Relaxed structures: H2P2ZrO6

One point defect at a time was put into a sheet of H2P2ZrO6: H vacancy; P vacancy. The perfect cell has 33 atoms. Its lattice was held, and the atoms relaxed.

A sheet of H2P2ZrO6, relaxed in PBE (VASP):
33
Lattice="8.2309 4.7521 0 -8.2309 4.7521 0 0 0 19.0719" pbc="T T F"
H -2.744 1.584 6.486
H 2.744 1.584 6.486
H 0 6.336 6.486
P -2.744 1.584 7.891
P 2.744 1.584 7.891
P 0 6.336 7.891
O -1.471 0.849 8.33
O 1.471 0.849 8.33
O -2.744 3.053 8.33
O 2.744 3.053 8.33
O -4.215 5.602 8.33
O -1.272 5.602 8.33
O 1.272 5.602 8.33
O 4.215 5.602 8.33
O 0 7.805 8.33
Zr 0 0 9.536
Zr -2.744 4.752 9.536
Zr 2.744 4.752 9.536
O 0 1.699 10.742
O -6.76 3.903 10.742
O -4.215 3.903 10.742
O -1.272 3.903 10.742
O 1.272 3.903 10.742
O 4.215 3.903 10.742
O 6.76 3.903 10.742
O -2.744 6.451 10.742
O 2.744 6.451 10.742
P -5.487 3.168 11.18
P 0 3.168 11.18
P 5.487 3.168 11.18
H -5.487 3.168 12.586
H 0 3.168 12.586
H 5.487 3.168 12.586

A neutral H vacancy in a sheet of H2P2ZrO6, 33-atom cell, spin-polarized, relaxed in PBE (VASP):
32
Lattice="8.2309 4.7521 0 -8.2309 4.7521 0 0 0 19.0719" pbc="T T F"
H -2.728 1.593 6.485
H 2.728 1.593 6.485
H 0 6.319 6.485
P -2.738 1.587 7.891
P 2.738 1.587 7.891
P 0 6.33 7.891
O -1.471 0.849 8.335
O 1.471 0.849 8.335
O -2.744 3.054 8.335
O 2.744 3.054 8.335
O -4.216 5.602 8.315
O -1.273 5.601 8.335
O 1.273 5.601 8.335
O 4.216 5.602 8.315
O 0 7.804 8.315
Zr -2.756 4.759 9.535
Zr 2.756 4.759 9.535
Zr 0 9.49 9.535
O 0 1.693 10.739
O -4.223 3.913 10.743
O -1.277 3.906 10.739
O 1.277 3.906 10.739
O 4.223 3.913 10.743
O -2.757 6.452 10.743
O 2.757 6.452 10.743
O -1.466 8.643 10.743
O 1.466 8.643 10.743
P -5.487 3.168 11.185
P 0 3.168 11.186
P 5.487 3.168 11.185
H -5.487 3.168 12.589
H 5.487 3.168 12.589

A neutral P vacancy in a sheet of H2P2ZrO6, 33-atom cell, spin-polarized, relaxed in PBE (VASP):
32
Lattice="8.2309 4.7521 0 -8.2309 4.7521 0 0 0 19.0719" pbc="T T F"
H -0.089 6.749 6.521
H -2.634 1.57 6.625
H 2.57 1.573 6.604
P 0.022 6.449 7.89
P 2.639 1.549 8.007
O 1.351 5.677 8.034
P 5.562 6.275 8.029
O -1.217 5.568 8.21
O -4.21 5.649 8.312
O 4.212 5.605 8.375
O -2.614 2.993 8.5
O 2.579 3.015 8.467
O -6.748 5.47 8.526
O 6.762 5.471 8.497
O 0.006 7.737 8.686
Zr -2.715 4.843 9.424
Zr 2.644 4.843 9.461
Zr -0.008 0.019 9.896
O 0.706 4.475 10.488
O 4.052 3.847 10.709
O -4.076 3.883 10.718
O -0.584 4.224 10.666
O -2.775 6.452 10.681
O 2.77 6.482 10.693
O -0.071 1.603 10.955
O 6.613 3.923 10.98
O -6.63 3.953 11.012
H -0.298 2.527 11.179
P 5.322 3.148 11.223
P -5.34 3.171 11.242
H -5.167 3.043 12.63
H 5.164 3.019 12.613
